Crystal record: Nb3MoSi8 (P2/m)

Nb3MoSi8 was modelled from W3MoSi8 (P2/m; itself made from WSi2 by substitution) by replacing W by Nb.

PBE: plane-wave DFT (GPAW), gave the structure
PET-OMAD-S: machine-learned potential, relaxed for itself

Computing times, on virtual CPUs of a shared server
Method | k-points | One run
PBE (GPAW) | 8×8×4 | 2.6 min on 8 CPUs
LAK (VASP) | 8×8×4 | not given
PET-OMAD-S | n/a | under 1 s on 1 CPU
One run is the wall time to compute the 12-atom cell from scratch, at fixed geometry with those k-points, plus any analysis of its bands, orbitals and charges, which differs between methods.

The density of states is a broadened average over interpolated bands, and can be 20% or more from the value at the Fermi level itself.

The crystal is monoclinic (P2/m). Its primitive cell in POSCAR format:
Nb3MoSi8
1.0
4.6872 0 0.0543
0 4.6228 0
0.0293 0 8.0416
Si Mo Nb
8 1 3
Direct
0.2536 0 0.5838
0.7464 0 0.4162
0.5027 0.5 0.331
0.0005 0.5 0.1642
0.749 0 0.0838
0.251 0 0.9162
0.9995 0.5 0.8358
0.4973 0.5 0.669
0.5 0.5 0
0.7519 0 0.7502
0 0.5 0.5
0.2481 0 0.2498

Formation energy (eV/atom): PBE gives −0.463, PET-OMAD-S gives −0.564
Volume per atom (Å³): PBE gives 14.52, PET-OMAD-S gives 14.14
Bulk modulus (GPa): PET-OMAD-S gives 167
Density of states within 0.4 eV of E_F (states/eV per atom): PBE gives 0.30

It has no band gap in PBE, and the states at the Fermi level are mainly Nb d and Mo d. Local-orbital optB88-vdW in the program SIESTA disagrees on the formation energy, giving −0.321 eV/atom.

At 0 K, PET-OMAD-S finds no imaginary vibration in a supercell of 48 atoms.